Relaxed structures: CoAgCu3

Films of CoAgCu3 with (010) faces were cut to different thicknesses. Each has the bulk's composition, and bare surfaces. Indices refer to the conventional cell of the ordered crystal (Imm2). The in-plane lattice was held at the bulk's, and all atoms relaxed.

The (010) surface of CoAgCu3 (Imm2), 3.7 Å film, spin-polarized, relaxed in PBE (Quantum ESPRESSO):
10
Lattice="13.4569 0 0 0 2.6422 0 0 0 14.831" pbc="T T F"
Ag 12.062 1.321 6.025
Cu 1.459 1.321 6.421
Cu 9.274 1.321 6.61
Cu 4.125 1.321 6.765
Co 6.722 1.321 6.901
Co 13.45 0 7.93
Cu 10.854 0 8.066
Cu 2.546 0 8.221
Cu 8.188 0 8.41
Ag 5.334 0 8.806

The (010) surface of CoAgCu3 (Imm2), 5.5 Å film, spin-polarized, relaxed in PBE (Quantum ESPRESSO):
15
Lattice="13.4569 0 0 0 2.6422 0 0 0 16.662" pbc="T T F"
Ag 12.098 1.321 6.373
Cu 3.937 1.321 6.507
Co 6.869 1.321 6.516
Cu 9.373 1.321 6.595
Cu 1.362 1.321 6.681
Co 0.007 0 8.331
Cu 2.696 0 8.331
Ag 5.393 0 8.331
Cu 8.096 0 8.331
Cu 10.728 0 8.331
Cu 1.362 1.321 9.981
Co 6.869 1.321 10.146
Cu 9.373 1.321 10.067
Cu 3.937 1.321 10.155
Ag 12.098 1.321 10.289

The (010) surface of CoAgCu3 (Imm2), 7.3 Å film, spin-polarized, relaxed in PBE (Quantum ESPRESSO):
20
Lattice="13.4569 0 0 0 2.6422 0 0 0 18.493" pbc="T T F"
Ag 12.113 1.321 6.355
Cu 1.477 1.321 6.575
Cu 4.031 1.321 6.565
Co 6.771 1.321 6.607
Cu 9.261 1.321 6.555
Co 0.15 0 8.199
Cu 10.626 0 8.201
Cu 2.692 0 8.354
Cu 8.062 0 8.383
Ag 5.374 0 8.469
Ag 12.103 1.321 10.024
Cu 1.333 1.321 10.11
Cu 9.421 1.321 10.139
Cu 3.897 1.321 10.292
Co 6.878 1.321 10.293
Co 0.043 0 11.886
Cu 2.532 0 11.938
Cu 8.205 0 11.918
Cu 10.759 0 11.928
Ag 5.385 0 12.138
